Relaxed structures: CaAu8Al4

In CaAu8Al4, one Al atom in 8 was replaced by Si, Ge or In. All runs used one cell of 26 atoms, in which the atoms and the lattice relaxed.

CaAu8Al4 (C2/m), relaxed in r2SCAN+D3(BJ)-ATM:
{"group": "C2/m", "cell": {"a": 10.597, "b": 9.051, "c": 5.54, "beta": 121.26}, "sites": [["Al", "4e", 0.25, 0.25, 0], ["Al", "4f", 0.25, 0.25, 0.5], ["Au", "4g", 0, 0.3259, 0], ["Au", "4h", 0, 0.2214, 0.5], ["Au", "4i", 0.1742, 0.5, 0.6765], ["Au", "4i", 0.2214, 0, 0.7204], ["Ca", "2a", 0, 0, 0]]}

CaAu8Al4 (C2/m), relaxed in HSE06:
{"group": "C2/m", "cell": {"a": 10.633, "b": 9.123, "c": 5.523, "beta": 120.91}, "sites": [["Al", "4e", 0.25, 0.25, 0], ["Al", "4f", 0.25, 0.25, 0.5], ["Au", "4g", 0, 0.329, 0], ["Au", "4h", 0, 0.2198, 0.5], ["Au", "4i", 0.1706, 0.5, 0.6742], ["Au", "4i", 0.2213, 0, 0.7196], ["Ca", "2a", 0, 0, 0]]}

Si substituting for Al in CaAu8Al4 (C2/m), 1 in 8, relaxed in r2SCAN:
26
Lattice="4.5399 -4.5621 -2.7724 -4.5307 -4.5351 2.7422 -4.5712 4.5266 -8.3107" pbc="T T T"
Ca -0.031 -0.036 -11.064
Al -2.311 -2.321 -9.687
Au -0.027 -2.037 -8.316
Au -2.048 -0.021 -8.308
Au -4.578 1.572 -8.303
Si -2.289 -2.294 -6.941
Al -2.293 2.254 -6.926
Au -2.53 -4.567 -5.574
Au -4.55 -2.552 -5.567
Au -6.147 -0.039 -5.584
Ca -0.016 -0.017 -5.561
Au 0.005 -2.963 -5.532
Au -2.97 0.013 -5.526
Al -2.267 -2.267 -4.196
Al 2.262 -2.29 -4.157
Au 1.586 -4.575 -2.76
Au -1.593 -4.54 -2.812
Au -0.005 -2.013 -2.768
Au -4.54 -1.598 -2.807
Au -2.032 -0.009 -2.763
Al -6.803 -2.262 -1.417
Al -2.273 -2.276 -1.4
Al 2.257 -2.291 -1.383
Au -0.012 -6.152 -0.04
Au -2.514 -4.544 -0.036
Au -4.542 -2.539 -0.031

Si substituting for Al in CaAu8Al4 (C2/m), 1 in 8, relaxed in PBEsol:
26
Lattice="4.4954 -4.5354 -2.7481 -4.486 -4.4948 2.6957 -4.5648 4.4729 -8.2558" pbc="T T T"
Al -2.325 -2.327 -9.634
Ca -4.554 -4.555 -8.296
Au -0.056 -2.029 -8.243
Au -2.048 -0.044 -8.237
Au -4.57 1.491 -8.234
Si -2.295 -2.294 -6.905
Al -2.3 2.221 -6.879
Au -2.542 -4.544 -5.573
Au -4.534 -2.56 -5.567
Au -6.065 -0.051 -5.586
Au -0.015 -3.01 -5.484
Au -3.021 -0.002 -5.476
Ca -0.036 -0.033 -5.514
Al -2.259 -6.781 -4.183
Al -2.265 -2.262 -4.177
Al 2.23 -2.283 -4.125
Au -1.541 -4.516 -2.831
Au -4.515 -1.544 -2.828
Au 1.516 -4.546 -2.724
Au -0.015 -1.994 -2.744
Au -2.011 -0.014 -2.741
Al -2.26 -2.263 -1.403
Al 2.234 -2.281 -1.372
Au -0.01 -6.051 -0.07
Au -2.51 -4.512 -0.066
Au -4.506 -2.532 -0.062

Si substituting for Al in CaAu8Al4 (C2/m), 1 in 8, relaxed in r2SCAN+D3(BJ)-ATM:
26
Lattice="4.523 -4.5559 -2.7529 -4.5115 -4.5178 2.7083 -4.5784 4.5028 -8.2628" pbc="T T T"
Al -2.325 -2.331 -9.635
Ca -4.565 -4.571 -8.291
Au -0.046 -2.039 -8.257
Au -2.057 -0.036 -8.249
Au -4.586 1.544 -8.245
Si -2.297 -2.299 -6.908
Al -2.303 2.238 -6.885
Au -2.537 -4.562 -5.566
Au -4.549 -2.559 -5.558
Au -6.128 -0.05 -5.581
Au -0.003 -2.978 -5.489
Au -2.99 0.008 -5.482
Ca -0.029 -0.027 -5.524
Al -2.265 -6.809 -4.179
Al -2.269 -2.267 -4.18
Al 2.248 -2.291 -4.13
Au -1.584 -4.531 -2.821
Au -4.532 -1.586 -2.817
Au 1.568 -4.569 -2.731
Au -0.011 -2.011 -2.746
Au -2.024 -0.013 -2.743
Al -2.27 -2.272 -1.4
Al 2.248 -2.291 -1.374
Au -0.013 -6.123 -0.063
Au -2.515 -4.532 -0.056
Au -4.529 -2.533 -0.054

Si substituting for Al in CaAu8Al4 (C2/m), 1 in 8, relaxed in HSE06:
26
Lattice="4.539 -4.6108 -2.7281 -4.522 -4.5359 2.6326 -4.6885 4.4952 -8.24" pbc="T T T"
Al -2.428 -2.409 -9.616
Ca -4.669 -4.65 -8.324
Au -0.118 -2.091 -8.204
Au -2.141 -0.079 -8.19
Au -4.7 1.482 -8.199
Si -2.373 -2.355 -6.91
Al -2.382 2.219 -6.862
Au -6.184 -0.091 -5.67
Au -2.605 -4.63 -5.63
Au -4.628 -2.619 -5.616
Ca -0.077 -0.059 -5.496
Au -0.038 -3.072 -5.442
Au -3.101 -0.008 -5.422
Al -2.309 -6.879 -4.218
Al -2.318 -2.3 -4.203
Al 2.232 -2.334 -4.106
Au -1.585 -4.577 -2.907
Au -4.585 -1.58 -2.893
Au 1.527 -4.628 -2.673
Au -0.033 -2.037 -2.724
Au -2.051 -0.026 -2.715
Al -2.298 -2.297 -1.426
Al 2.251 -2.325 -1.362
Au -0.02 -6.132 -0.138
Au -2.546 -4.567 -0.137
Au -4.564 -2.557 -0.127

Ge substituting for Al in CaAu8Al4 (C2/m), 1 in 8, relaxed in r2SCAN:
26
Lattice="4.5537 -4.5695 -2.7846 -4.5343 -4.5451 2.7768 -4.5768 4.5594 -8.3756" pbc="T T T"
Ca -4.545 -4.54 -8.354
Au -0.01 -1.995 -8.427
Au -2.076 0.036 -8.421
Ge -2.284 -2.28 -6.982
Al -2.294 2.277 -6.978
Au -6.13 -0.064 -5.645
Ca -0.024 -0.021 -5.609
Au -2.493 -4.597 -5.542
Au 0.061 -2.984 -5.546
Au -4.559 -2.565 -5.536
Au -2.992 0.073 -5.534
Al -2.262 -2.273 -4.2
Al 2.271 -2.287 -4.182
Au 1.599 -4.579 -2.809
Au -1.591 -4.541 -2.779
Au 0.008 -2.021 -2.782
Au -4.531 -1.597 -2.794
Au -2.001 -0.017 -2.787
Al 2.27 -6.847 -1.388
Al -6.815 -2.266 -1.405
Al -2.273 -2.275 -1.402
Al 2.269 -2.284 -1.399
Au -0.053 -6.136 -0.042
Au -2.545 -4.533 -0.017
Au -0.014 -2.953 -0.009
Au -4.554 -2.529 -0.021

Ge substituting for Al in CaAu8Al4 (C2/m), 1 in 8, relaxed in PBEsol:
26
Lattice="4.5155 -4.5323 -2.7617 -4.5006 -4.5111 2.7516 -4.545 4.5194 -8.3131" pbc="T T T"
Au -0.014 -1.971 -8.355
Ca -4.518 -4.509 -8.305
Au -2.05 0.025 -8.347
Ge -2.272 -2.265 -6.93
Al -2.28 2.256 -6.925
Au -6.037 -0.057 -5.611
Ca -0.027 -0.022 -5.556
Au -2.495 -4.555 -5.513
Au 0.049 -3.012 -5.509
Au -4.531 -2.56 -5.506
Au -3.023 0.059 -5.488
Al -2.25 -6.782 -4.159
Al -2.252 -2.257 -4.167
Al 2.25 -2.269 -4.15
Au -1.536 -4.512 -2.767
Au 1.536 -4.538 -2.781
Au 0.002 -1.998 -2.764
Au -4.503 -1.54 -2.781
Au -1.974 -0.015 -2.763
Al 2.252 -6.793 -1.38
Al -2.258 -2.259 -1.393
Al 2.25 -2.268 -1.388
Au -0.049 -6.038 -0.038
Au -2.541 -4.502 -0.023
Au -0.012 -2.977 -0.004
Au -4.518 -2.52 -0.022

Ge substituting for Al in CaAu8Al4 (C2/m), 1 in 8, relaxed in r2SCAN+D3(BJ)-ATM:
26
Lattice="4.5394 -4.5582 -2.7652 -4.5208 -4.5338 2.756 -4.5674 4.5462 -8.3225" pbc="T T T"
Au -0.013 -1.985 -8.367
Au -2.07 0.033 -8.362
Ca -4.536 -4.531 -8.307
Ge -2.281 -2.276 -6.938
Al -2.291 2.27 -6.933
Au -6.103 -0.065 -5.612
Ca -0.027 -0.021 -5.568
Au -2.492 -4.584 -5.514
Au 0.057 -2.988 -5.511
Au -4.55 -2.566 -5.508
Au -3 0.071 -5.498
Al -2.256 -6.817 -4.164
Al -2.258 -2.267 -4.176
Al 2.263 -2.282 -4.155
Au 1.583 -4.567 -2.788
Au -1.578 -4.531 -2.766
Au 0.005 -2.014 -2.763
Au -4.518 -1.583 -2.784
Au -1.99 -0.016 -2.77
Al 2.263 -6.831 -1.377
Al -2.267 -2.27 -1.394
Al 2.26 -2.281 -1.389
Au -0.053 -6.11 -0.042
Au -2.545 -4.524 -0.018
Au -0.017 -2.957 -0.004
Au -4.54 -2.525 -0.025

Ge substituting for Al in CaAu8Al4 (C2/m), 1 in 8, relaxed in HSE06:
26
Lattice="4.5865 -4.5801 -2.7484 -4.5702 -4.5835 2.7811 -4.5745 4.6195 -8.2905" pbc="T T T"
Al -2.288 -2.255 -9.634
Au 0.019 -1.955 -8.329
Au -2.051 0.072 -8.327
Ca -4.547 -4.527 -8.241
Ge -2.276 -2.262 -6.889
Al -2.284 2.32 -6.905
Au -2.501 -4.596 -5.451
Au 0.081 -3.013 -5.513
Au -6.108 -0.041 -5.535
Ca -0.005 0.003 -5.537
Au -3.03 0.097 -5.494
Au -4.571 -2.569 -5.448
Al -2.264 -2.27 -4.143
Al 2.296 -2.28 -4.134
Au 1.579 -4.589 -2.78
Au 0.013 -2.012 -2.762
Au -1.992 -0.006 -2.766
Au -1.556 -4.554 -2.707
Au -4.544 -1.563 -2.724
Al -6.839 -2.273 -1.359
Al -2.282 -2.282 -1.369
Al 2.275 -2.291 -1.38
Au -0.059 -6.13 0.026
Au -2.573 -4.558 0.027
Au -0.02 -3.001 -0.015
Au -4.577 -2.552 0.024

In substituting for Al in CaAu8Al4 (C2/m), 1 in 8, relaxed in r2SCAN:
26
Lattice="4.5581 -4.5506 -2.83 -4.5543 -4.5545 2.8435 -4.5483 4.566 -8.4995" pbc="T T T"
Au 0.025 -1.981 -8.629
Au -2.041 0.068 -8.6
In -2.27 -2.266 -7.075
Al 2.26 -2.276 -7.055
Al -2.272 2.287 -7.082
Au -6.121 -0.07 -5.742
Au -2.499 -4.6 -5.551
Au 0.08 -2.973 -5.582
Ca -0.009 -0.004 -5.632
Au -2.976 0.089 -5.579
Au -4.564 -2.551 -5.522
Al -2.271 -2.284 -4.191
Al 2.282 -2.271 -4.247
Au 1.613 -4.556 -2.875
Au -1.605 -4.541 -2.776
Au 0.021 -2.03 -2.806
Au -4.543 -1.601 -2.778
Au -1.984 -0.018 -2.816
Al -2.275 -2.273 -1.411
Au -0.072 -6.125 -0.069
Au -2.566 -4.528 -0.005
Au -0.006 -2.946 -0.043
Au -4.57 -2.517 -0.016
Al -2.251 -6.821 1.404
Al -2.279 -2.263 1.369
Ca -4.54 -4.543 2.811

In substituting for Al in CaAu8Al4 (C2/m), 1 in 8, relaxed in PBEsol:
26
Lattice="4.5308 -4.5167 -2.8008 -4.5282 -4.5288 2.8253 -4.5054 4.546 -8.409" pbc="T T T"
Au 0.036 -1.937 -8.532
Au -2.004 0.073 -8.506
Al 2.252 -2.253 -6.982
In -2.245 -2.242 -6.995
Al -2.246 2.28 -7.007
Au -6.017 -0.059 -5.668
Ca 0 0.001 -5.578
Au -2.486 -4.558 -5.483
Au 0.086 -3.006 -5.528
Au -4.526 -2.548 -5.457
Au -3.004 0.091 -5.521
Al 2.272 -2.251 -4.203
Al -2.25 -2.264 -4.143
Au 1.548 -4.52 -2.848
Au 0.022 -1.997 -2.779
Au -1.949 -0.013 -2.788
Au -1.532 -4.511 -2.733
Au -4.508 -1.536 -2.739
Al -2.258 -2.257 -1.39
Au -0.07 -6.025 -0.052
Au -2.566 -4.501 0.008
Au -0.007 -2.978 -0.04
Au -4.538 -2.517 0
Al -2.237 -6.777 1.402
Al -2.266 -2.25 1.364
Ca -4.515 -4.515 2.798

In substituting for Al in CaAu8Al4 (C2/m), 1 in 8, relaxed in r2SCAN+D3(BJ)-ATM:
26
Lattice="4.5483 -4.536 -2.8109 -4.5446 -4.5439 2.8307 -4.532 4.5594 -8.4443" pbc="T T T"
Au 0.03 -1.964 -8.566
Au -2.029 0.072 -8.539
In -2.26 -2.254 -7.026
Al 2.262 -2.264 -7.01
Al -2.262 2.286 -7.036
Au -6.092 -0.065 -5.693
Au 0.085 -2.973 -5.557
Ca -0.004 0 -5.597
Au -2.491 -4.581 -5.513
Au -4.55 -2.545 -5.486
Au -2.977 0.092 -5.548
Al -2.265 -2.276 -4.16
Al 2.278 -2.262 -4.219
Au 1.597 -4.542 -2.857
Au -1.585 -4.527 -2.751
Au 0.021 -2.018 -2.794
Au -4.529 -1.583 -2.754
Au -1.971 -0.015 -2.801
Al -2.268 -2.266 -1.398
Au -0.073 -6.095 -0.051
Au -2.566 -4.517 0.004
Au -0.007 -2.949 -0.043
Au -4.557 -2.514 -0.003
Al -2.25 -6.804 1.402
Al -2.272 -2.256 1.363
Ca -4.532 -4.532 2.8

In substituting for Al in CaAu8Al4 (C2/m), 1 in 8, relaxed in HSE06:
26
Lattice="4.598 -4.5748 -2.7884 -4.5942 -4.5962 2.8298 -4.5522 4.6253 -8.373" pbc="T T T"
Au 0.058 -1.941 -8.475
Au -2.034 0.091 -8.457
In -2.263 -2.26 -6.956
Al 2.322 -2.265 -6.957
Al -2.265 2.325 -6.977
Au -6.109 -0.062 -5.601
Ca 0.017 0.013 -5.555
Au -2.492 -4.612 -5.455
Au 0.118 -3.017 -5.542
Au -3.015 0.116 -5.523
Au -4.583 -2.58 -5.437
Al 2.31 -2.275 -4.185
Al -2.279 -2.299 -4.115
Au 1.582 -4.578 -2.843
Au 0.024 -2.016 -2.786
Au -1.974 -0.009 -2.791
Au -1.555 -4.568 -2.697
Au -4.553 -1.567 -2.712
Al -2.286 -2.285 -1.375
Au -0.091 -6.128 0.002
Au -2.598 -4.562 0.04
Au -0.019 -3.004 -0.039
Au -4.595 -2.555 0.035
Al -2.295 -6.881 1.418
Al -2.292 -2.272 1.364
Ca -4.588 -4.584 2.804
